Relaxed structures: CrTi4NbN6

A uniaxial stress strained CrTi4NbN6 along [0001]. Positive strain is tensile. The atoms and the rest of the lattice relaxed, so that the only stress is the imposed one.

CrTi4NbN6 (P-3m1), -1% uniaxial strain along [0001], spin-polarized, relaxed in PBEsol (VASP):
{"group": "P-3m1", "cell": {"a": 2.996, "c": 14.371}, "sites": [["Cr", "1b", 0, 0, 0.5], ["N", "2c", 0, 0, 0.2582], ["N", "2d", "1/3", "2/3", 0.424], ["N", "2d", "1/3", "2/3", 0.9078], ["Nb", "1a", 0, 0, 0], ["Ti", "2d", "1/3", "2/3", 0.1738], ["Ti", "2d", "1/3", "2/3", 0.6581]]}

CrTi4NbN6 (P-3m1), -0.5% uniaxial strain along [0001], spin-polarized, relaxed in PBEsol (VASP):
{"group": "P-3m1", "cell": {"a": 2.992, "c": 14.444}, "sites": [["Cr", "1b", 0, 0, 0.5], ["N", "2c", 0, 0, 0.2581], ["N", "2d", "1/3", "2/3", 0.4239], ["N", "2d", "1/3", "2/3", 0.9078], ["Nb", "1a", 0, 0, 0], ["Ti", "2d", "1/3", "2/3", 0.1739], ["Ti", "2d", "1/3", "2/3", 0.6583]]}

CrTi4NbN6 (P-3m1), +0.5% uniaxial strain along [0001], spin-polarized, relaxed in PBEsol (VASP):
{"group": "P-3m1", "cell": {"a": 2.983, "c": 14.589}, "sites": [["Cr", "1b", 0, 0, 0.5], ["N", "2c", 0, 0, 0.258], ["N", "2d", "1/3", "2/3", 0.4237], ["N", "2d", "1/3", "2/3", 0.9076], ["Nb", "1a", 0, 0, 0], ["Ti", "2d", "1/3", "2/3", 0.174], ["Ti", "2d", "1/3", "2/3", 0.6587]]}

CrTi4NbN6 (P-3m1), +1% uniaxial strain along [0001], spin-polarized, relaxed in PBEsol (VASP):
{"group": "P-3m1", "cell": {"a": 2.979, "c": 14.662}, "sites": [["Cr", "1b", 0, 0, 0.5], ["N", "2c", 0, 0, 0.258], ["N", "2d", "1/3", "2/3", 0.4236], ["N", "2d", "1/3", "2/3", 0.9076], ["Nb", "1a", 0, 0, 0], ["Ti", "2d", "1/3", "2/3", 0.1741], ["Ti", "2d", "1/3", "2/3", 0.6589]]}

CrTi4NbN6 (P-3m1), +1% uniaxial strain along [0001], other dimensions held, spin-polarized, relaxed in PBEsol (VASP):
{"group": "P-3m1", "cell": {"a": 2.987, "c": 14.662}, "sites": [["Cr", "1b", 0, 0, 0.5], ["N", "2c", 0, 0, 0.2579], ["N", "2d", "1/3", "2/3", 0.4236], ["N", "2d", "1/3", "2/3", 0.9077], ["Nb", "1a", 0, 0, 0], ["Ti", "2d", "1/3", "2/3", 0.174], ["Ti", "2d", "1/3", "2/3", 0.659]]}
